Relaxed structures: As2Te5

One point defect at a time was put into As2Te5: As vacancy; Te vacancy (2-fold site). The perfect cell has 35 atoms. Its lattice was held, and the atoms relaxed.

A neutral As vacancy in As2Te5 (C2/m), 35-atom cell, relaxed in r2SCAN+D3(BJ):
34
Lattice="4.8261 0 -8.1612 -9.1656 0 -7.4328 6.9959 10.0128 -0.3642" pbc="T T T"
As -0.896 4.094 -14.419
Te 2.151 7.978 -13.782
Te -1.632 2.156 -12.901
Te -1.53 6.174 -12.87
Te 1.956 1.973 -10.959
Te 2.033 6.019 -10.884
Te -4.962 0 -10.581
Te 5.601 6.052 -10.298
Te -1.395 3.961 -9.934
Te -1.377 0 -9.783
Te -1.273 8.016 -9.829
As 1.252 0 -9.287
As 1.205 3.971 -9.343
As 1.351 8.008 -9.259
As -5.645 2.004 -8.895
Te 4.877 4.086 -8.249
Te 4.687 8.092 -8.036
Te -2.119 5.927 -7.885
Te -2.309 1.92 -7.672
Te -8.997 0 -7.368
As 8.615 8.061 -6.989
As 1.619 1.952 -6.625
As 1.273 5.919 -6.622
Te 3.916 5.992 -6.096
Te 4.321 2.035 -5.985
Te -3.419 0 -5.848
Te -3.08 4.021 -5.732
Te 0.668 0 -5.158
Te 0.64 3.839 -5.073
Te 0.538 7.857 -5.104
Te 4.126 8.04 -3.162
Te 4.203 3.994 -3.087
Te 0.897 1.996 -2.032
As 3.374 6.042 -1.546

A neutral As vacancy in As2Te5 (C2/m), 35-atom cell, relaxed in rVV10:
34
Lattice="5.0912 0 -8.1449 -9.121 0 -7.0937 7.1061 10.337 -0.5256" pbc="T T T"
As -0.565 4.189 -14.17
Te 2.448 8.24 -13.599
Te -1.258 2.163 -12.621
Te -1.234 6.321 -12.554
Te 2.25 2.021 -10.873
Te 2.315 6.211 -10.793
Te -4.789 0 -10.32
Te 5.923 6.285 -10.305
Te -1.183 4.052 -9.779
Te -1.073 8.285 -9.677
Te -1.221 0 -9.64
As 1.508 0 -9.17
As 1.517 4.077 -9.211
As 1.659 8.255 -9.118
As -5.447 2.082 -8.592
Te 5.17 4.214 -8.274
Te 4.937 8.365 -7.985
Te -1.936 6.123 -7.748
Te -2.169 1.972 -7.459
As 8.805 8.302 -7.08
Te -8.972 0 -7.031
As 1.699 2.035 -6.554
As 1.45 6.148 -6.551
Te 4.195 6.173 -6.057
Te 4.463 2.097 -5.979
Te -3.483 0 -5.692
Te -2.912 4.164 -5.531
Te 0.754 0 -5.035
Te 0.757 8.174 -5.001
Te 0.781 4.016 -4.935
Te 4.264 8.316 -3.254
Te 4.33 4.126 -3.174
Te 0.942 2.052 -2.057
As 3.532 6.26 -1.591

A neutral Te vacancy (2-fold site) in As2Te5 (C2/m), 35-atom cell, relaxed in r2SCAN+D3(BJ):
34
Lattice="4.8261 0 -8.1612 -9.1656 0 -7.4328 6.9959 10.0128 -0.3642" pbc="T T T"
As -0.979 4.189 -14.87
Te 1.809 8.01 -13.894
Te -1.577 6.013 -13.031
Te -1.622 1.981 -12.833
Te 2.114 6.048 -10.835
Te 2.114 9.973 -10.835
Te 2.099 2.148 -10.744
Te 5.88 5.978 -10.138
Te -1.294 8.01 -9.928
Te -1.116 0.03 -9.774
Te -1.315 3.986 -9.817
As 1.28 8.01 -9.28
As 1.477 0.17 -9.173
As 1.283 4.14 -9.188
As -5.713 1.868 -8.824
Te 4.904 8.01 -8.21
Te 4.756 4.029 -8.096
Te -2.161 6.006 -7.842
Te -2.24 1.978 -7.732
As 1.191 1.819 -7.073
As 8.387 8.01 -7.114
As 1.318 5.988 -6.539
Te 3.761 1.958 -6.266
As -5.678 0.02 -6.174
Te 3.954 6.032 -6.071
Te 3.954 9.989 -6.071
Te -3.234 4.05 -5.902
Te 7.589 10.008 -5.598
Te 0.547 4.027 -5.036
Te 0.684 8.01 -4.912
Te 4.269 3.86 -2.947
Te 0.855 2.022 -2.02
As 3.647 5.837 -1.376
Te 0.009 0.002 -0.045

A neutral Te vacancy (2-fold site) in As2Te5 (C2/m), 35-atom cell, relaxed in rVV10:
34
Lattice="5.0912 0 -8.1449 -9.121 0 -7.0937 7.1061 10.337 -0.5256" pbc="T T T"
As -0.609 4.357 -14.547
Te 2.263 8.27 -13.667
Te -1.242 6.236 -12.666
Te -1.31 2.011 -12.544
Te 2.338 6.236 -10.807
Te 2.338 10.303 -10.807
Te 2.289 2.178 -10.732
Te 6.092 6.163 -10.17
Te -1.116 8.27 -9.757
Te -1.2 4.105 -9.694
Te -1.014 0.039 -9.645
As 1.579 8.27 -9.173
As 1.683 0.174 -9.066
As 1.509 4.251 -9.131
As -5.597 1.951 -8.605
Te 5.166 8.27 -8.207
Te 5.019 4.169 -8.06
Te -2.003 6.201 -7.675
Te -2.087 2.033 -7.534
As 8.684 8.27 -7.152
As 1.406 1.845 -6.928
As 1.528 6.182 -6.484
Te 4.08 2.005 -6.171
As -5.578 0.02 -5.959
Te 4.243 6.237 -5.994
Te 4.243 10.302 -5.994
Te -3.027 4.197 -5.645
Te 7.879 10.304 -5.572
Te 0.705 4.191 -4.925
Te 0.875 8.27 -4.838
Te 4.304 4.024 -3.113
Te 0.815 2.097 -2.075
As 3.698 6.028 -1.447
Te 0.012 0.001 -0.056
